Relaxed structures: Zr2Zn3Ga

In Zr2Zn3Ga, every Ga atom was replaced by Al, Si, Ge or In. Each began in the structure of Zr2Zn3Ga, and the atoms and the lattice relaxed within its symmetry.

Zr2Zn3Ga (Pmm2), relaxed in AM05 (VASP):
{"group": "Pmm2", "cell": {"a": 3.199, "b": 4.254, "c": 7.349}, "sites": [["Ga", "1d", 0.5, 0.5, 0.1639], ["Zn", "1c", 0.5, 0, 0.3351], ["Zn", "1c", 0.5, 0, 0.6668], ["Zn", "1d", 0.5, 0.5, 0.8286], ["Zr", "1a", 0, 0, 0.9992], ["Zr", "1b", 0, 0.5, 0.4979]]}

Zr2Zn3Ga (Pmm2), relaxed in SG4 (VASP):
{"group": "Pmm2", "cell": {"a": 3.203, "b": 4.26, "c": 7.361}, "sites": [["Ga", "1d", 0.5, 0.5, 0.164], ["Zn", "1c", 0.5, 0, 0.3351], ["Zn", "1c", 0.5, 0, 0.6668], ["Zn", "1d", 0.5, 0.5, 0.8285], ["Zr", "1a", 0, 0, 0.9991], ["Zr", "1b", 0, 0.5, 0.498]]}

Zr2Zn3Ga (Pmm2), relaxed in r2SCAN+SOC (our DFT code):
{"group": "Pmm2", "cell": {"a": 3.242, "b": 4.271, "c": 7.381}, "sites": [["Ga", "1d", 0.5, 0.5, 0.1637], ["Zn", "1c", 0.5, 0, 0.3355], ["Zn", "1c", 0.5, 0, 0.667], ["Zn", "1d", 0.5, 0.5, 0.8282], ["Zr", "1a", 0, 0, 0.9994], ["Zr", "1b", 0, 0.5, 0.4977]]}

Zr2Zn3Ga (Pmm2), relaxed in HSE06 (our DFT code):
{"group": "Pmm2", "cell": {"a": 3.222, "b": 4.316, "c": 7.45}, "sites": [["Ga", "1d", 0.5, 0.5, 0.1635], ["Zn", "1c", 0.5, 0, 0.3355], ["Zn", "1c", 0.5, 0, 0.6672], ["Zn", "1d", 0.5, 0.5, 0.8283], ["Zr", "1a", 0, 0, 0.001], ["Zr", "1b", 0, 0.5, 0.4959]]}

Zr2Zn3Ga (Pmm2), relaxed in HSE12s (our DFT code):
{"group": "Pmm2", "cell": {"a": 3.224, "b": 4.33, "c": 7.474}, "sites": [["Ga", "1d", 0.5, 0.5, 0.1634], ["Zn", "1c", 0.5, 0, 0.3356], ["Zn", "1c", 0.5, 0, 0.6674], ["Zn", "1d", 0.5, 0.5, 0.8282], ["Zr", "1a", 0, 0, 0.0018], ["Zr", "1b", 0, 0.5, 0.4952]]}

Zr2Zn3Ga (Pmm2), relaxed in LDA (CP2K):
{"group": "Pmm2", "cell": {"a": 3.191, "b": 4.2, "c": 7.26}, "sites": [["Ga", "1d", 0.5, 0.5, 0.164], ["Zn", "1c", 0.5, 0, 0.3353], ["Zn", "1c", 0.5, 0, 0.6668], ["Zn", "1d", 0.5, 0.5, 0.8285], ["Zr", "1a", 0, 0, 0.9986], ["Zr", "1b", 0, 0.5, 0.4985]]}

Zr2Zn3Al (Pmm2), relaxed in PBEsol (our DFT code):
{"group": "Pmm2", "cell": {"a": 3.194, "b": 4.28, "c": 7.398}, "sites": [["Al", "1d", 0.5, 0.5, 0.1654], ["Zn", "1c", 0.5, 0, 0.3347], ["Zn", "1c", 0.5, 0, 0.6655], ["Zn", "1d", 0.5, 0.5, 0.8292], ["Zr", "1a", 0, 0, 0.9958], ["Zr", "1b", 0, 0.5, 0.5009]]}

Zr2Zn3Al (Pmm2), relaxed in SG4 (VASP):
{"group": "Pmm2", "cell": {"a": 3.193, "b": 4.292, "c": 7.417}, "sites": [["Al", "1d", 0.5, 0.5, 0.1654], ["Zn", "1c", 0.5, 0, 0.3345], ["Zn", "1c", 0.5, 0, 0.6655], ["Zn", "1d", 0.5, 0.5, 0.8294], ["Zr", "1a", 0, 0, 0.996], ["Zr", "1b", 0, 0.5, 0.5007]]}

Zr2Zn3Al (Pmm2), relaxed in HSE12s (our DFT code):
{"group": "Pmm2", "cell": {"a": 3.217, "b": 4.356, "c": 7.515}, "sites": [["Al", "1d", 0.5, 0.5, 0.1646], ["Zn", "1c", 0.5, 0, 0.3347], ["Zn", "1c", 0.5, 0, 0.6663], ["Zn", "1d", 0.5, 0.5, 0.8291], ["Zr", "1a", 0, 0, 0], ["Zr", "1b", 0, 0.5, 0.4967]]}

Zr2Zn3Si (Pmm2), relaxed in PBEsol (our DFT code):
{"group": "Pmm2", "cell": {"a": 3.216, "b": 4.189, "c": 7.23}, "sites": [["Si", "1d", 0.5, 0.5, 0.162], ["Zn", "1c", 0.5, 0, 0.3351], ["Zn", "1c", 0.5, 0, 0.668], ["Zn", "1d", 0.5, 0.5, 0.8293], ["Zr", "1a", 0, 0, 0.0062], ["Zr", "1b", 0, 0.5, 0.4908]]}

Zr2Zn3Si (Pmm2), relaxed in SG4 (VASP):
{"group": "Pmm2", "cell": {"a": 3.21, "b": 4.2, "c": 7.249}, "sites": [["Si", "1d", 0.5, 0.5, 0.1621], ["Zn", "1c", 0.5, 0, 0.3351], ["Zn", "1c", 0.5, 0, 0.668], ["Zn", "1d", 0.5, 0.5, 0.8295], ["Zr", "1a", 0, 0, 0.0065], ["Zr", "1b", 0, 0.5, 0.4904]]}

Zr2Zn3Si (Pmm2), relaxed in HSE12s (our DFT code):
{"group": "Pmm2", "cell": {"a": 3.243, "b": 4.248, "c": 7.341}, "sites": [["Si", "1d", 0.5, 0.5, 0.1609], ["Zn", "1c", 0.5, 0, 0.336], ["Zn", "1c", 0.5, 0, 0.6692], ["Zn", "1d", 0.5, 0.5, 0.8287], ["Zr", "1a", 0, 0, 0.0103], ["Zr", "1b", 0, 0.5, 0.4864]]}

Zr2Zn3Ge (Pmm2), relaxed in PBEsol (our DFT code):
{"group": "Pmm2", "cell": {"a": 3.22, "b": 4.231, "c": 7.302}, "sites": [["Ge", "1d", 0.5, 0.5, 0.1613], ["Zn", "1c", 0.5, 0, 0.3391], ["Zn", "1c", 0.5, 0, 0.6687], ["Zn", "1d", 0.5, 0.5, 0.825], ["Zr", "1a", 0, 0, 0.0018], ["Zr", "1b", 0, 0.5, 0.4957]]}

Zr2Zn3Ge (Pmm2), relaxed in SG4 (VASP):
{"group": "Pmm2", "cell": {"a": 3.216, "b": 4.242, "c": 7.321}, "sites": [["Ge", "1d", 0.5, 0.5, 0.1614], ["Zn", "1c", 0.5, 0, 0.3388], ["Zn", "1c", 0.5, 0, 0.6686], ["Zn", "1d", 0.5, 0.5, 0.8252], ["Zr", "1a", 0, 0, 0.0021], ["Zr", "1b", 0, 0.5, 0.4953]]}

Zr2Zn3Ge (Pmm2), relaxed in HSE12s (our DFT code):
{"group": "Pmm2", "cell": {"a": 3.239, "b": 4.301, "c": 7.417}, "sites": [["Ge", "1d", 0.5, 0.5, 0.1609], ["Zn", "1c", 0.5, 0, 0.3394], ["Zn", "1c", 0.5, 0, 0.6698], ["Zn", "1d", 0.5, 0.5, 0.8243], ["Zr", "1a", 0, 0, 0.0043], ["Zr", "1b", 0, 0.5, 0.4929]]}

Zr2Zn3In (Pmm2), relaxed in PBEsol (our DFT code):
{"group": "Pmm2", "cell": {"a": 3.219, "b": 4.353, "c": 7.637}, "sites": [["In", "1d", 0.5, 0.5, 0.1655], ["Zn", "1c", 0.5, 0, 0.3465], ["Zn", "1c", 0.5, 0, 0.6648], ["Zn", "1d", 0.5, 0.5, 0.8223], ["Zr", "1a", 0, 0, 0.9777], ["Zr", "1b", 0, 0.5, 0.5148]]}

Zr2Zn3In (Pmm2), relaxed in AM05 (VASP):
{"group": "Pmm2", "cell": {"a": 3.217, "b": 4.36, "c": 7.641}, "sites": [["In", "1d", 0.5, 0.5, 0.1654], ["Zn", "1c", 0.5, 0, 0.346], ["Zn", "1c", 0.5, 0, 0.6649], ["Zn", "1d", 0.5, 0.5, 0.8224], ["Zr", "1a", 0, 0, 0.9782], ["Zr", "1b", 0, 0.5, 0.5146]]}

Zr2Zn3In (Pmm2), relaxed in SG4 (VASP):
{"group": "Pmm2", "cell": {"a": 3.219, "b": 4.366, "c": 7.653}, "sites": [["In", "1d", 0.5, 0.5, 0.1653], ["Zn", "1c", 0.5, 0, 0.3461], ["Zn", "1c", 0.5, 0, 0.665], ["Zn", "1d", 0.5, 0.5, 0.8223], ["Zr", "1a", 0, 0, 0.9784], ["Zr", "1b", 0, 0.5, 0.5144]]}

Zr2Zn3In (Pmm2), relaxed in r2SCAN+SOC (our DFT code):
{"group": "Pmm2", "cell": {"a": 3.255, "b": 4.381, "c": 7.688}, "sites": [["In", "1d", 0.5, 0.5, 0.1656], ["Zn", "1c", 0.5, 0, 0.3467], ["Zn", "1c", 0.5, 0, 0.6647], ["Zn", "1d", 0.5, 0.5, 0.8221], ["Zr", "1a", 0, 0, 0.9773], ["Zr", "1b", 0, 0.5, 0.5151]]}

Zr2Zn3In (Pmm2), relaxed in HSE06 (our DFT code):
{"group": "Pmm2", "cell": {"a": 3.232, "b": 4.428, "c": 7.751}, "sites": [["In", "1d", 0.5, 0.5, 0.1653], ["Zn", "1c", 0.5, 0, 0.3458], ["Zn", "1c", 0.5, 0, 0.6651], ["Zn", "1d", 0.5, 0.5, 0.8223], ["Zr", "1a", 0, 0, 0.9797], ["Zr", "1b", 0, 0.5, 0.5133]]}

Zr2Zn3In (Pmm2), relaxed in HSE12s (our DFT code):
{"group": "Pmm2", "cell": {"a": 3.234, "b": 4.443, "c": 7.771}, "sites": [["In", "1d", 0.5, 0.5, 0.1652], ["Zn", "1c", 0.5, 0, 0.3455], ["Zn", "1c", 0.5, 0, 0.6652], ["Zn", "1d", 0.5, 0.5, 0.8224], ["Zr", "1a", 0, 0, 0.9806], ["Zr", "1b", 0, 0.5, 0.5126]]}

Zr2Zn3In (Pmm2), relaxed in LDA (CP2K):
{"group": "Pmm2", "cell": {"a": 3.203, "b": 4.306, "c": 7.56}, "sites": [["In", "1d", 0.5, 0.5, 0.1653], ["Zn", "1c", 0.5, 0, 0.3472], ["Zn", "1c", 0.5, 0, 0.665], ["Zn", "1d", 0.5, 0.5, 0.8218], ["Zr", "1a", 0, 0, 0.9773], ["Zr", "1b", 0, 0.5, 0.515]]}

Zr2Zn3Si (Pmm2), held on the lattice of Zr2Zn3Ga, relaxed in r2SCAN (our DFT code):
{"group": "Pmm2", "cell": {"a": 3.242, "b": 4.272, "c": 7.381}, "sites": [["Si", "1d", 0.5, 0.5, 0.1614], ["Zn", "1c", 0.5, 0, 0.3358], ["Zn", "1c", 0.5, 0, 0.6684], ["Zn", "1d", 0.5, 0.5, 0.8289], ["Zr", "1a", 0, 0, 0.0072], ["Zr", "1b", 0, 0.5, 0.4897]]}

Zr2Zn3Si (Pmm2), held on the lattice of Zr2Zn3Ga, relaxed in PBEsol (our DFT code):
{"group": "Pmm2", "cell": {"a": 3.204, "b": 4.248, "c": 7.341}, "sites": [["Si", "1d", 0.5, 0.5, 0.1617], ["Zn", "1c", 0.5, 0, 0.3358], ["Zn", "1c", 0.5, 0, 0.6683], ["Zn", "1d", 0.5, 0.5, 0.8289], ["Zr", "1a", 0, 0, 0.007], ["Zr", "1b", 0, 0.5, 0.4899]]}

Zr2Zn3Si (Pmm2), held on the lattice of Zr2Zn3Ga, relaxed in SG4 (VASP):
{"group": "Pmm2", "cell": {"a": 3.203, "b": 4.26, "c": 7.361}, "sites": [["Si", "1d", 0.5, 0.5, 0.1618], ["Zn", "1c", 0.5, 0, 0.3356], ["Zn", "1c", 0.5, 0, 0.6682], ["Zn", "1d", 0.5, 0.5, 0.8291], ["Zr", "1a", 0, 0, 0.0075], ["Zr", "1b", 0, 0.5, 0.4894]]}

Zr2Zn3Si (Pmm2), held on the lattice of Zr2Zn3Ga, relaxed in HSE12s (our DFT code):
{"group": "Pmm2", "cell": {"a": 3.225, "b": 4.33, "c": 7.475}, "sites": [["Si", "1d", 0.5, 0.5, 0.1607], ["Zn", "1c", 0.5, 0, 0.3368], ["Zn", "1c", 0.5, 0, 0.6697], ["Zn", "1d", 0.5, 0.5, 0.8281], ["Zr", "1a", 0, 0, 0.0115], ["Zr", "1b", 0, 0.5, 0.4848]]}
